Relaxed structures: HfV3Al2C2

In HfV3Al2C2, one V atom in 12 (site 3 of 3) was replaced by Ti or Mo. All runs used one cell of 32 atoms, in which the atoms and the lattice relaxed.

HfV3Al2C2 (P3m1), relaxed in PBEsol (our DFT code):
{"group": "P3m1", "cell": {"a": 2.969, "c": 13.397}, "sites": [["Al", "1a", 0, 0, 0.7555], ["Al", "1b", "1/3", "2/3", 0.2329], ["C", "1c", "2/3", "1/3", 0.5183], ["C", "1c", "2/3", "1/3", 0.9946], ["Hf", "1a", 0, 0, 0.4138], ["V", "1a", 0, 0, 0.0741], ["V", "1b", "1/3", "2/3", 0.5966], ["V", "1b", "1/3", "2/3", 0.9143]]}

HfV3Al2C2 (P3m1), relaxed in SOGGA11 (VASP):
{"group": "P3m1", "cell": {"a": 3.046, "c": 13.599}, "sites": [["Al", "1a", 0, 0, 0.2448], ["Al", "1c", "2/3", "1/3", 0.7665], ["C", "1b", "1/3", "2/3", 0.005], ["C", "1b", "1/3", "2/3", 0.484], ["Hf", "1a", 0, 0, 0.585], ["V", "1a", 0, 0, 0.9251], ["V", "1c", "2/3", "1/3", 0.0854], ["V", "1c", "2/3", "1/3", 0.4042]]}

HfV3Al2C2 (P3m1), relaxed in HSE06 (our DFT code):
{"group": "P3m1", "cell": {"a": 2.971, "c": 13.392}, "sites": [["Al", "1a", 0, 0, 0.7557], ["Al", "1c", "2/3", "1/3", 0.2315], ["C", "1b", "1/3", "2/3", 0.5199], ["C", "1b", "1/3", "2/3", 0.9944], ["Hf", "1a", 0, 0, 0.4135], ["V", "1a", 0, 0, 0.0733], ["V", "1c", "2/3", "1/3", 0.597], ["V", "1c", "2/3", "1/3", 0.9147]]}

HfV3Al2C2 (P3m1), relaxed in HISS (our DFT code):
{"group": "P3m1", "cell": {"a": 2.957, "c": 13.331}, "sites": [["Al", "1a", 0, 0, 0.2441], ["Al", "1b", "1/3", "2/3", 0.7688], ["C", "1c", "2/3", "1/3", 0.0057], ["C", "1c", "2/3", "1/3", 0.4793], ["Hf", "1a", 0, 0, 0.587], ["V", "1a", 0, 0, 0.927], ["V", "1b", "1/3", "2/3", 0.0853], ["V", "1b", "1/3", "2/3", 0.4027]]}

Ti substituting for V (site 3 of 3) in HfV3Al2C2 (P3m1), 1 in 12, relaxed in r2SCAN (our DFT code):
{"group": "P3m1", "cell": {"a": 5.976, "c": 13.522}, "sites": [["Al", "1a", 0, 0, 0.7549], ["Al", "1b", "1/3", "2/3", 0.2325], ["Al", "3d", 0.3394, 0.1697, 0.2359], ["Al", "3d", 0.5004, 0.0008, 0.7547], ["C", "1c", "2/3", "1/3", 0.5188], ["C", "1c", "2/3", "1/3", 0.9944], ["C", "3d", 0.1664, 0.3329, 0.5188], ["C", "3d", 0.1686, 0.3372, 0.9929], ["Hf", "1a", 0, 0, 0.413], ["Hf", "3d", 0.0001, 0.5, 0.4146], ["Ti", "1a", 0, 0, 0.0784], ["V", "1b", "1/3", "2/3", 0.5966], ["V", "1b", "1/3", "2/3", 0.9116], ["V", "3d", 0.0012, 0.5006, 0.0735], ["V", "3d", 0.3329, 0.1664, 0.5964], ["V", "3d", 0.3339, 0.167, 0.9131]]}

Ti substituting for V (site 3 of 3) in HfV3Al2C2 (P3m1), 1 in 12, relaxed in PBEsol (our DFT code):
{"group": "P3m1", "cell": {"a": 5.954, "c": 13.438}, "sites": [["Al", "1a", 0, 0, 0.755], ["Al", "1b", "1/3", "2/3", 0.2322], ["Al", "3d", 0.3394, 0.1697, 0.2357], ["Al", "3d", 0.5004, 0.0008, 0.7549], ["C", "1c", "2/3", "1/3", 0.5187], ["C", "1c", "2/3", "1/3", 0.9942], ["C", "3d", 0.1665, 0.3329, 0.5186], ["C", "3d", 0.1684, 0.3368, 0.9927], ["Hf", "1a", 0, 0, 0.4139], ["Hf", "3d", 0, 0.5, 0.4151], ["Ti", "1a", 0, 0, 0.0778], ["V", "1b", "1/3", "2/3", 0.5968], ["V", "1b", "1/3", "2/3", 0.9119], ["V", "3d", 0.0013, 0.5007, 0.0728], ["V", "3d", 0.333, 0.1665, 0.5967], ["V", "3d", 0.3339, 0.167, 0.9134]]}

Ti substituting for V (site 3 of 3) in HfV3Al2C2 (P3m1), 1 in 12, relaxed in SOGGA11 (VASP):
{"group": "P3m1", "cell": {"a": 6.108, "c": 13.638}, "sites": [["Al", "1a", 0, 0, 0.7547], ["Al", "1b", "1/3", "2/3", 0.2328], ["Al", "3d", 0.3411, 0.1706, 0.2363], ["Al", "3d", 0.5003, 0.0007, 0.7546], ["C", "1c", "2/3", "1/3", 0.5164], ["C", "1c", "2/3", "1/3", 0.9945], ["C", "3d", 0.1664, 0.3329, 0.5163], ["C", "3d", 0.1681, 0.3362, 0.9935], ["Hf", "1a", 0, 0, 0.415], ["Hf", "3d", 0.5, 0.0001, 0.4163], ["Ti", "1a", 0, 0, 0.0782], ["V", "1b", "1/3", "2/3", 0.5959], ["V", "1b", "1/3", "2/3", 0.9125], ["V", "3d", 0.001, 0.5005, 0.0736], ["V", "3d", 0.3329, 0.1664, 0.5959], ["V", "3d", 0.3337, 0.1669, 0.9136]]}

Ti substituting for V (site 3 of 3) in HfV3Al2C2 (P3m1), 1 in 12, relaxed in HSE06 (our DFT code):
{"group": "P3m1", "cell": {"a": 5.957, "c": 13.438}, "sites": [["Al", "1a", 0, 0, 0.7551], ["Al", "1b", "1/3", "2/3", 0.2306], ["Al", "3d", 0.3393, 0.1697, 0.2347], ["Al", "3d", 0.5006, 0.0011, 0.7551], ["C", "1c", "2/3", "1/3", 0.5202], ["C", "1c", "2/3", "1/3", 0.994], ["C", "3d", 0.1665, 0.333, 0.5203], ["C", "3d", 0.1688, 0.3376, 0.9925], ["Hf", "1a", 0, 0, 0.4136], ["Hf", "3d", 0.0001, 0.5, 0.4149], ["Ti", "1a", 0, 0, 0.0772], ["V", "1b", "1/3", "2/3", 0.5973], ["V", "1b", "1/3", "2/3", 0.9115], ["V", "3d", 0.0014, 0.5007, 0.0719], ["V", "3d", 0.333, 0.1665, 0.5971], ["V", "3d", 0.3342, 0.1671, 0.9137]]}

Mo substituting for V (site 3 of 3) in HfV3Al2C2 (P3m1), 1 in 12, relaxed in r2SCAN (our DFT code):
{"group": "P3m1", "cell": {"a": 5.978, "c": 13.485}, "sites": [["Al", "1a", 0, 0, 0.7552], ["Al", "1b", "1/3", "2/3", 0.2339], ["Al", "3d", 0.3383, 0.1692, 0.2346], ["Al", "3d", 0.5005, 0.001, 0.755], ["C", "1c", "2/3", "1/3", 0.5188], ["C", "1c", "2/3", "1/3", 0.9943], ["C", "3d", 0.1666, 0.3333, 0.5188], ["C", "3d", 0.1696, 0.3391, 0.9924], ["Hf", "1a", 0, 0, 0.4136], ["Hf", "3d", 0.0001, 0.5, 0.4138], ["Mo", "1a", 0, 0, 0.0781], ["V", "1b", "1/3", "2/3", 0.5968], ["V", "1b", "1/3", "2/3", 0.9125], ["V", "3d", 0.3332, 0.1666, 0.5966], ["V", "3d", 0.3344, 0.1672, 0.9136], ["V", "3d", 0.5002, 0.0003, 0.0742]]}

Mo substituting for V (site 3 of 3) in HfV3Al2C2 (P3m1), 1 in 12, relaxed in PBEsol (our DFT code):
{"group": "P3m1", "cell": {"a": 5.953, "c": 13.414}, "sites": [["Al", "1a", 0, 0, 0.7554], ["Al", "1b", "1/3", "2/3", 0.2335], ["Al", "3d", 0.3381, 0.1691, 0.2344], ["Al", "3d", 0.5005, 0.0011, 0.7551], ["C", "1c", "2/3", "1/3", 0.5186], ["C", "1c", "2/3", "1/3", 0.9942], ["C", "3d", 0.1666, 0.3333, 0.5186], ["C", "3d", 0.1695, 0.3389, 0.9923], ["Hf", "1a", 0, 0, 0.4143], ["Hf", "3d", 0.0001, 0.5, 0.4145], ["Mo", "1a", 0, 0, 0.0773], ["V", "1b", "1/3", "2/3", 0.5969], ["V", "1b", "1/3", "2/3", 0.9126], ["V", "3d", 0.3333, 0.1666, 0.5967], ["V", "3d", 0.3347, 0.1673, 0.9138], ["V", "3d", 0.5001, 0.0002, 0.0737]]}

Mo substituting for V (site 3 of 3) in HfV3Al2C2 (P3m1), 1 in 12, relaxed in SOGGA11 (VASP):
{"group": "P3m1", "cell": {"a": 6.104, "c": 13.596}, "sites": [["Al", "1a", 0, 0, 0.7551], ["Al", "1b", "1/3", "2/3", 0.2341], ["Al", "3d", 0.3368, 0.1684, 0.234], ["Al", "3d", 0.5002, 0.0003, 0.755], ["C", "1c", "2/3", "1/3", 0.5162], ["C", "1c", "2/3", "1/3", 0.9947], ["C", "3d", 0.1667, 0.3333, 0.5162], ["C", "3d", 0.1679, 0.3358, 0.9941], ["Hf", "1a", 0, 0, 0.4155], ["Hf", "3d", 0.5, 0, 0.4153], ["Mo", "1a", 0, 0, 0.0766], ["V", "1b", "1/3", "2/3", 0.5959], ["V", "1b", "1/3", "2/3", 0.9142], ["V", "3d", 0.3334, 0.1667, 0.5959], ["V", "3d", 0.3347, 0.1673, 0.9142], ["V", "3d", 0.5003, 0.0006, 0.0748]]}

Mo substituting for V (site 3 of 3) in HfV3Al2C2 (P3m1), 1 in 12, relaxed in HSE06 (our DFT code):
{"group": "P3m1", "cell": {"a": 5.96, "c": 13.394}, "sites": [["Al", "1a", 0, 0, 0.7556], ["Al", "1b", "1/3", "2/3", 0.2322], ["Al", "3d", 0.3384, 0.1692, 0.2329], ["Al", "3d", 0.5007, 0.0014, 0.7554], ["C", "1c", "2/3", "1/3", 0.5203], ["C", "1c", "2/3", "1/3", 0.9941], ["C", "3d", 0.1667, 0.3333, 0.5203], ["C", "3d", 0.1701, 0.3401, 0.9917], ["Hf", "1a", 0, 0, 0.4141], ["Hf", "3d", 0.0001, 0.5, 0.4142], ["Mo", "1a", 0, 0, 0.0767], ["V", "1b", "1/3", "2/3", 0.5976], ["V", "1b", "1/3", "2/3", 0.9125], ["V", "3d", 0.0001, 0.5, 0.0727], ["V", "3d", 0.3333, 0.1666, 0.5973], ["V", "3d", 0.3345, 0.1672, 0.9143]]}

Mo substituting for V (site 3 of 3) in HfV3Al2C2 (P3m1), 1 in 12, relaxed in HISS (our DFT code):
{"group": "P3m1", "cell": {"a": 5.933, "c": 13.333}, "sites": [["Al", "1a", 0, 0, 0.7557], ["Al", "1b", "1/3", "2/3", 0.232], ["Al", "3d", 0.3383, 0.1691, 0.2325], ["Al", "3d", 0.5008, 0.0016, 0.7556], ["C", "1c", "2/3", "1/3", 0.5212], ["C", "1c", "2/3", "1/3", 0.9942], ["C", "3d", 0.1667, 0.3334, 0.5212], ["C", "3d", 0.1706, 0.3411, 0.9914], ["Hf", "1a", 0, 0, 0.4136], ["Hf", "3d", 0.0001, 0.5, 0.4138], ["Mo", "1a", 0, 0, 0.0766], ["V", "1b", "1/3", "2/3", 0.598], ["V", "1b", "1/3", "2/3", 0.9122], ["V", "3d", 0.0003, 0.5001, 0.0724], ["V", "3d", 0.3333, 0.1667, 0.5976], ["V", "3d", 0.3342, 0.1671, 0.9143]]}
